Relaxed structures: Ge3Si

In Ge3Si, one Ge atom in 24 (site 5 of 6) was replaced by P or In. All runs used one cell of 32 atoms, in which the atoms and the lattice relaxed.

P substituting for Ge (site 5 of 6) in Ge3Si (P3m1), 1 in 24, relaxed in PBEsol (GPAW):
{"group": "P3m1", "cell": {"a": 7.938, "c": 12.923}, "sites": [["Ge", "1b", "1/3", "2/3", 0.1509], ["Ge", "1b", "1/3", "2/3", 0.3453], ["Ge", "1c", "2/3", "1/3", 0.0899], ["Ge", "1c", "2/3", "1/3", 0.4056], ["Ge", "1c", "2/3", "1/3", 0.5942], ["Ge", "3d", 0.1653, 0.3307, 0.4089], ["Ge", "3d", 0.1659, 0.3317, 0.086], ["Ge", "3d", 0.1663, 0.3326, 0.5993], ["Ge", "3d", 0.3323, 0.1661, 0.152], ["Ge", "3d", 0.3327, 0.1663, 0.3426], ["Ge", "3d", 0.5028, 0.0057, 0.6637], ["P", "1a", 0, 0, 0.6609], ["Si", "1a", 0, 0, 0.8417], ["Si", "1c", "2/3", "1/3", 0.9051], ["Si", "3d", 0.1663, 0.3325, 0.8996], ["Si", "3d", 0.501, 0.002, 0.8499]]}

In substituting for Ge (site 5 of 6) in Ge3Si (P3m1), 1 in 24, relaxed in PBEsol (GPAW):
{"group": "P3m1", "cell": {"a": 7.95, "c": 13.113}, "sites": [["Ge", "1b", "1/3", "2/3", 0.1543], ["Ge", "1b", "1/3", "2/3", 0.3395], ["Ge", "1c", "2/3", "1/3", 0.0867], ["Ge", "1c", "2/3", "1/3", 0.4087], ["Ge", "1c", "2/3", "1/3", 0.5965], ["Ge", "3d", 0.0031, 0.5016, 0.6603], ["Ge", "3d", 0.1679, 0.3358, 0.0894], ["Ge", "3d", 0.168, 0.3361, 0.4058], ["Ge", "3d", 0.1702, 0.3405, 0.591], ["Ge", "3d", 0.3338, 0.1669, 0.1528], ["Ge", "3d", 0.3341, 0.167, 0.3422], ["In", "1a", 0, 0, 0.6678], ["Si", "1a", 0, 0, 0.86], ["Si", "1c", "2/3", "1/3", 0.902], ["Si", "3d", 0.001, 0.5005, 0.8469], ["Si", "3d", 0.1674, 0.3349, 0.9064]]}
